Relaxed structures: MgZnO2

The Mg and Zn atoms of MgZnO2 were arranged in different patterns on the sites that they share. All patterns used one cell of 12 atoms with 6 of these sites, and the atoms and the lattice relaxed.

MgZnO2 (P3m1), P3m1 order with 17% unlike pairs, relaxed in PBEsol (VASP):
{"group": "P3m1", "cell": {"a": 3.23, "c": 15.777}, "sites": [["Mg", "1a", 0, 0, 0.9996], ["Mg", "1b", "1/3", "2/3", 0.8325], ["Mg", "1c", "2/3", "1/3", 0.6651], ["O", "1a", 0, 0, 0.1249], ["O", "1a", 0, 0, 0.6259], ["O", "1b", "1/3", "2/3", 0.4589], ["O", "1b", "1/3", "2/3", 0.958], ["O", "1c", "2/3", "1/3", 0.2924], ["O", "1c", "2/3", "1/3", 0.7906], ["Zn", "1a", 0, 0, 0.5009], ["Zn", "1b", "1/3", "2/3", 0.3338], ["Zn", "1c", "2/3", "1/3", 0.1674]]}

MgZnO2 (P3m1), P3m1 order with 33% unlike pairs, relaxed in PBEsol (VASP):
{"group": "P3m1", "cell": {"a": 3.232, "c": 15.743}, "sites": [["Mg", "1a", 0, 0, 0.9991], ["Mg", "1b", "1/3", "2/3", 0.3319], ["Mg", "1b", "1/3", "2/3", 0.8316], ["O", "1a", 0, 0, 0.1246], ["O", "1a", 0, 0, 0.6252], ["O", "1b", "1/3", "2/3", 0.4574], ["O", "1b", "1/3", "2/3", 0.9575], ["O", "1c", "2/3", "1/3", 0.2928], ["O", "1c", "2/3", "1/3", 0.7924], ["Zn", "1a", 0, 0, 0.4999], ["Zn", "1c", "2/3", "1/3", 0.1677], ["Zn", "1c", "2/3", "1/3", 0.6671]]}
